Tetragonal LaRhGe from first principles

This crystal was built from LaIrGe (I41md) by replacing Ir by Rh.

How was it computed?
r2SCAN: meta-GGA DFT (our DFT code), gave the structure
PBEsol: plane-wave DFT (our DFT code), relaxed for itself

Computing times, on virtual CPUs of a shared AMD EPYC server
Method | k-points | One run
r2SCAN (our DFT code) | 9×9×9 | 87 s on 1 CPU
PBEsol (our DFT code) | 9×9×9 | 53 s on 1 CPU
SCAN+rVV10 (VASP) | 9×9×9 | not given
revTPSS (VASP) | 9×9×9 | not given
HSE06 (our DFT code) | 7×7×7 | 1.7 min on 6 CPUs
PBEsol+DMFT (w2dynamics) | 8×8×8 | not given
One run is the wall time to compute the 6-atom cell from scratch, at fixed geometry with those k-points, plus any analysis of its bands, orbitals and charges, which differs between methods. DMFT's k-points and times are for primitive cells, which can have fewer atoms, and one run covers its bands and all the iterations of its loop.

The plasma energy is the unscreened one, from the bands' slopes on the Fermi surface, which was sampled on a fine grid of its own, and not on the k-mesh. It is not the plasmon's energy, which is shifted by transitions between bands. Among metals that have been measured, Drude fits to optical data mostly come within 10% of such values for simple and noble metals. They are up to about 40% lower for transition metals and their compounds, and lower still for strongly correlated ones. The mean over directions is a root mean square. The resistivity is only the part that phonons cause in a perfect, ordered crystal, by the Boltzmann equation with harmonic phonons and no thermal expansion. In tests, half of 74 compounds measured 1.1 to 2 times r2SCAN's value, or 1.2 to 2.1 times PBEsol's, in part from their defects. A quarter measured more, carbides often several times as much, and a few about a third less than was computed. With a mean free path under about 3 nm a real metal's resistivity begins to saturate. That is left out, and may be why PBEsol puts titanium's and vanadium's about 25% high. Vanadium's is 60% high in r2SCAN, which makes its coupling too strong. The mean over directions is the inverse of the mean conductivity, and is near a polycrystal's value.

What does the calculation predict?
Property | r2SCAN | PBEsol
Formation energy (eV/atom) | −0.965 | −0.868
Volume per atom (Å³) | 22.64 | 21.97
Resistivity from phonons at 300 K (mean over directions), in μΩ cm | 168 | n/a
Drude plasma energy (mean over directions), in eV | 2.28 | 2.30

It has no band gap in r2SCAN. It has none in HSE06 either. Dynamical mean-field theory (PBEsol+DMFT in w2dynamics; U = 4.5 eV and J = 0.67 eV on Rh d; no 4f states) describes the paramagnet at 600 K. Such results depend on U and J. The paramagnet is a Fermi liquid. It has a mass enhancement of 1.1 and no large unscreened d moment.

What is known of its stability?
At 0 K, r2SCAN finds no imaginary vibration in a supercell of 162 atoms.

Where are the atoms?
The crystal is tetragonal (I41md). Its primitive cell in JSON:
{"lattice_angstrom": [[-4.3839, 0.0, 0.0], [0.0, 4.3839, 0.0], [2.1919, -2.1919, -7.0678]], "species": ["Ge", "Ge", "La", "La", "Rh", "Rh"], "fractional": [[0.421, 0.421, 0.842], [0.171, 0.671, 0.342], [0.9995, 0.9995, 0.9991], [0.7495, 0.2495, 0.4991], [0.5945, 0.5945, 0.189], [0.3445, 0.8445, 0.689]]}